Relaxed structures: Au3In2Ga4

The amount of Zn in Au3In2Ga4 was varied, by putting it in place of one Ga atom (10-fold site) in cells of 36 and 9 atoms. In each cell the atoms and the lattice relaxed.

Zn substituting for Ga (10-fold site) in Au3In2Ga4 (P-3m1), 6.25% Zn, relaxed in PBEsol (GPAW):
{"group": "P3m1", "cell": {"a": 8.843, "c": 10.79}, "sites": [["Au", "1a", 0, 0, 0.317], ["Au", "1b", "1/3", "2/3", 0.999], ["Au", "1c", "2/3", "1/3", 0.6824], ["Au", "3d", 0.1673, 0.3346, 0.6858], ["Au", "3d", 0.3333, 0.1667, 0.9999], ["Au", "3d", 0.5006, 0.0012, 0.3149], ["Ga", "1b", "1/3", "2/3", 0.2421], ["Ga", "1b", "1/3", "2/3", 0.7586], ["Ga", "1c", "2/3", "1/3", 0.9255], ["Ga", "3d", 0.0002, 0.5001, 0.0729], ["Ga", "3d", 0.1647, 0.3293, 0.9291], ["Ga", "3d", 0.3289, 0.1644, 0.2411], ["Ga", "3d", 0.334, 0.167, 0.7573], ["In", "1a", 0, 0, 0.5858], ["In", "1c", "2/3", "1/3", 0.4137], ["In", "3d", 0.0005, 0.5002, 0.5838], ["In", "3d", 0.167, 0.334, 0.416], ["Zn", "1a", 0, 0, 0.0733]]}

Zn substituting for Ga (10-fold site) in Au3In2Ga4 (P-3m1), 25% Zn, relaxed in PBEsol (GPAW):
9
Lattice="4.3853 0 0 -2.1927 3.7978 0 0 0 10.8127" pbc="T T T"
Zn 0 2.532 0.788
Ga 0 0 2.563
Au 0 2.532 3.397
In 2.193 1.266 4.495
In 0 2.532 6.308
Au 2.193 1.266 7.427
Ga 0 0 8.215
Ga 2.193 1.266 10.071
Au 0 0 10.8
